Magnetic moments of Sr3Co8Tl2Sn (Pnnm)

The starting structure is that of Sr3Au8Sn3 (Pnnm), with Au replaced by Co, and the Sn on one of its sites replaced by Tl.

Method
VASP relaxed the atoms and the lattice in PBE, with PBE PAW potentials (Co, Sr_sv, Sn_d, Tl_d), a 520 eV cutoff, Gaussian smearing of 0.1 eV and 3×2×7 k-points along the computed cell's own vectors. The spins are collinear and spin–orbit coupling is left out, so no moment has an orbital part. An atom's moment is the part within a sphere round it, so the atoms' moments needn't add up to the cell's. In a test, such moments on V to Ni lay typically 0.2 to 0.4 μB from measured ordered moments.

Computing times, on virtual CPUs of a shared Intel Xeon server
Method | k-points | Work | Runs | Total CPU time
PBE (VASP) | 3×2×7 | 1 cell of 28 atoms, relaxed | 4 | 8.7 h
A total includes any relaxation, mostly from another method's geometry, and further runs for band edges, spin states, other properties or references, whose cells and meshes can differ.

The atoms moved far, or the cell changed much in shape, as it relaxed. So its bonds may not be those of the starting structure. The PBE formation energy is against the pure elements, each relaxed by the same method, and has no fitted corrections. In a test on known compounds, such values lay typically 0.05 eV per atom from measured enthalpies, and over 0.18 in one case of ten.

Structure
The crystal is orthorhombic, Pnnm (No. 58), with a = 10.650 Å, b = 12.554 Å, c = 4.169 Å. These and the sites are of the conventional cell, and the computed one has 28 atoms.

Element | Site | Position | Spin moment in PBE (μB)
Co | 4g | 0.2022, 0.0144, 0 | 1.61
Co | 4g | 0.2795, 0.4165, 0 | 1.29
Co | 4g | 0.2879, 0.6149, 0 | 1.47
Co | 4g | 0.2628, 0.2004, 0 | 1.67
Sr | 4g | 0.0302, 0.7960, 0 | −0.05
Sr | 2c | 0, 1/2, 0 | −0.03
Sn | 2b | 0, 0, 1/2 | −0.03
Tl | 4g | 0.6618, 0.1731, 0 | −0.04

Results
Property | Method and value
Net spin moment of the 28-atom cell | PBE gives 22.28 μB
Formation energy | PBE gives 0.148 eV/atom
Volume | PBE gives 19.91 Å³ per atom

In PBE the state given has parallel spins, and no gap or one of under 0.1 eV. Its spins started with sizes of 2.5 μB on Co. The crystal was relaxed from a start with parallel spins. No other order was tried, so the true one is left open. The relaxation kept the symmetry of the atoms and their starting spins. Any distortions of under 0.02 Å were then averaged out.

As the formation energy is positive, the crystal is unstable against its elements in this method.